Crystal record: CaV4Sb12 (Im-3)

The starting structure is that of CaFe4Sb12 (Im-3), with Fe replaced by V.

Method
VASP relaxed the atoms and the lattice in PBE, with PBE PAW potentials (Ca_pv, V_pv, Sb), a 520 eV cutoff, Gaussian smearing of 0.1 eV and 4×4×4 k-points along the computed cell's own vectors. The spins are collinear and spin–orbit coupling is left out, so no moment has an orbital part. An atom's moment is the part within a sphere round it, so the atoms' moments needn't add up to the cell's. In a test, such moments on V to Ni lay typically 0.2 to 0.4 μB from measured ordered moments. In a test, a search of spin orders like the one below ended with antiparallel spins for three in four known antiferromagnets, and with parallel ones for seven in eight ferromagnets.

Computing times, on virtual CPUs of a shared server
Method | k-points | Work | Runs | Total CPU time
PBE (VASP) | 4×4×4 | 1 cell of 17 atoms, relaxed | 4 | 76 min
A total includes any relaxation, mostly from another method's geometry, and further runs for band edges, spin states, other properties or references, whose cells and meshes can differ.

The PBE formation energy is against the pure elements, each relaxed by the same method, and has no fitted corrections. In a test on known compounds, such values lay typically 0.05 eV per atom from measured enthalpies, and over 0.18 in one case of ten. It doesn't show whether the crystal is stable against other compounds.

Results
Property | Method and value
Net spin moment of the 17-atom cell | PBE gives 9.30 μB
Formation energy | PBE gives −0.036 eV/atom
Volume | PBE gives 26.31 Å³ per atom

In PBE the state given has parallel spins, and no gap or one of under 0.1 eV. Its spins started with sizes of 2.5 μB on V. The crystal was first relaxed from a start with parallel spins, and two other patterns of signs were then tried at that geometry. The first state is the one given. The nearest other had antiparallel spins that don't cancel, with a net moment of 4.53 μB for this cell, and lay 11 meV per atom of V above it. An order that wasn't tried may lie lower. The relaxation kept the symmetry of the atoms and their starting spins. Any distortions of under 0.02 Å were then averaged out.

Structure
The crystal is cubic (Im-3). Its 17-atom cell in POSCAR format:
CaV4Sb12
1.0
-4.8175 4.8175 4.8175
4.8175 -4.8175 4.8175
4.8175 4.8175 -4.8175
Ca V Sb
1 4 12
Direct
0 0 0
0.5 0.5 0.5
0.5 0 0
0 0.5 0
0 0 0.5
0.1525 0.494 0.3415
0.506 0.6585 0.8475
0.3415 0.8475 0.189
0.811 0.6585 0.1525
0.6585 0.8475 0.506
0.189 0.3415 0.8475
0.6585 0.1525 0.811
0.3415 0.1525 0.494
0.494 0.3415 0.1525
0.8475 0.506 0.6585
0.8475 0.189 0.3415
0.1525 0.811 0.6585

Spin moments in μB, in the same order of atoms:
PBE: 0.02 1.82 1.82 1.82 1.82 0.01 0.01 0.01 0.01 0.01 0.01 0.01 0.01 0.01 0.01 0.01 0.01